Relaxed structures: InAl2P3

In strained InAl2P3, one In atom in 4 was replaced by Cd, Sn or Pb. All runs used one cell of 24 atoms, in which the atoms and the lattice normal to the strained plane relaxed.

Cd substituting for In in InAl2P3 (P3m1), under -2.4% of biaxial strain in the (0001) plane ({111} on the underlying cubic axes), 1 in 4, relaxed in PBEsol:
{"group": "P3m1", "cell": {"a": 7.733, "c": 9.903}, "sites": [["Al", "1b", "1/3", "2/3", 0.9942], ["Al", "1c", "2/3", "1/3", 0.671], ["Al", "3d", 0.167, 0.3341, 0.6733], ["Al", "3d", 0.3324, 0.1662, 0.9917], ["Cd", "1a", 0, 0, 0.3161], ["In", "3d", 0.0036, 0.5018, 0.3288], ["P", "1a", 0, 0, 0.0667], ["P", "1b", "1/3", "2/3", 0.7549], ["P", "1c", "2/3", "1/3", 0.433], ["P", "3d", 0.1633, 0.3265, 0.436], ["P", "3d", 0.3348, 0.1674, 0.752], ["P", "3d", 0.5002, 0.0005, 0.073]]}

Sn substituting for In in InAl2P3 (P3m1), under -2.4% of biaxial strain in the (0001) plane ({111} on the underlying cubic axes), 1 in 4, relaxed in PBEsol:
{"group": "P3m1", "cell": {"a": 7.733, "c": 9.903}, "sites": [["Al", "1b", "1/3", "2/3", 0.9902], ["Al", "1c", "2/3", "1/3", 0.6739], ["Al", "3d", 0.1663, 0.3326, 0.6742], ["Al", "3d", 0.3343, 0.1671, 0.9915], ["In", "3d", 0.5027, 0.0053, 0.3239], ["P", "1a", 0, 0, 0.0725], ["P", "1b", "1/3", "2/3", 0.7511], ["P", "1c", "2/3", "1/3", 0.4367], ["P", "3d", 0.0005, 0.5002, 0.0701], ["P", "3d", 0.169, 0.338, 0.4351], ["P", "3d", 0.3331, 0.1666, 0.7529], ["Sn", "1a", 0, 0, 0.3322]]}

Pb substituting for In in InAl2P3 (P3m1), under -2.4% of biaxial strain in the (0001) plane ({111} on the underlying cubic axes), 1 in 4, relaxed in PBEsol:
{"group": "P3m1", "cell": {"a": 7.733, "c": 9.987}, "sites": [["Al", "1b", "1/3", "2/3", 0.9959], ["Al", "1c", "2/3", "1/3", 0.6678], ["Al", "3d", 0.168, 0.3359, 0.6763], ["Al", "3d", 0.3364, 0.1682, 0.9878], ["In", "3d", 0.501, 0.0021, 0.326], ["P", "1a", 0, 0, 0.0542], ["P", "1b", "1/3", "2/3", 0.7596], ["P", "1c", "2/3", "1/3", 0.4323], ["P", "3d", 0.1736, 0.3472, 0.4408], ["P", "3d", 0.336, 0.168, 0.7504], ["P", "3d", 0.5005, 0.001, 0.0725], ["Pb", "1a", 0, 0, 0.3284]]}
